Relaxed structures: Al6P5As

One point defect at a time was put into Al6P5As: P vacancy (site 2 of 3); H interstitial. The perfect cell has 24 atoms. Its lattice was held, and the atoms relaxed.

A neutral P vacancy (site 2 of 3) in Al6P5As (Pmm2), 24-atom cell, spin-polarized, relaxed in PBE (GPAW):
23
Lattice="0 -5.5417 -3.9251 0 -5.5417 3.9251 -11.7783 0 0" pbc="T T T"
P -3.947 -6.961 -1.963
P -7.806 -6.941 -1.963
As -0.008 -6.934 -1.963
Al -0.029 -10.983 0.011
P -9.772 -9.697 0.006
P -5.828 -9.725 0.002
P -2.052 -9.671 0.035
Al -7.809 -5.555 -0.005
Al -3.912 -5.623 0.013
Al -0.029 -5.442 -0.011
P -9.772 -4.156 -0.006
P -5.828 -4.183 -0.002
P -2.052 -4.129 -0.035
Al -3.912 -0.081 -0.013
Al -7.809 -0.013 0.005
Al -9.752 -8.298 1.963
Al -5.599 -8.284 1.963
Al -2.414 -8.186 1.963
P -7.695 -6.945 1.963
As -0.148 -6.922 1.963
Al -9.747 -2.79 1.963
Al -5.874 -2.815 1.963
Al -2.032 -2.822 1.963

A neutral H interstitial in Al6P5As (Pmm2), 24-atom cell, spin-polarized, relaxed in PBE (GPAW):
25
Lattice="0 -5.5417 -3.9251 0 -5.5417 3.9251 -11.7783 0 0" pbc="T T T"
Al -3.939 -5.566 -3.905
Al -7.822 -5.525 -3.905
P -7.828 -6.956 -2.008
Al -5.878 -2.776 -1.964
Al -9.792 -8.263 -1.875
Al -5.878 -8.318 -1.922
Al -2.055 -8.311 -1.941
P -3.965 -6.909 -1.941
As -0.037 -6.886 -1.936
Al -2.055 -2.769 -1.944
Al -0.027 -10.975 0.02
P -9.785 -9.692 0.02
P -5.88 -9.704 0.02
P -2.019 -9.672 0.02
Al -7.06 -6.081 0.02
Al -3.954 -5.561 0.02
Al -0.12 -5.434 0.02
H -8.928 -4.907 0.02
P -5.827 -4.109 0.02
P -2.055 -4.112 0.02
P -10.02 -3.966 0.02
Al -9.792 -8.263 1.915
P -7.828 -6.956 2.047
P -3.965 -6.909 1.981
As -0.037 -6.886 1.975
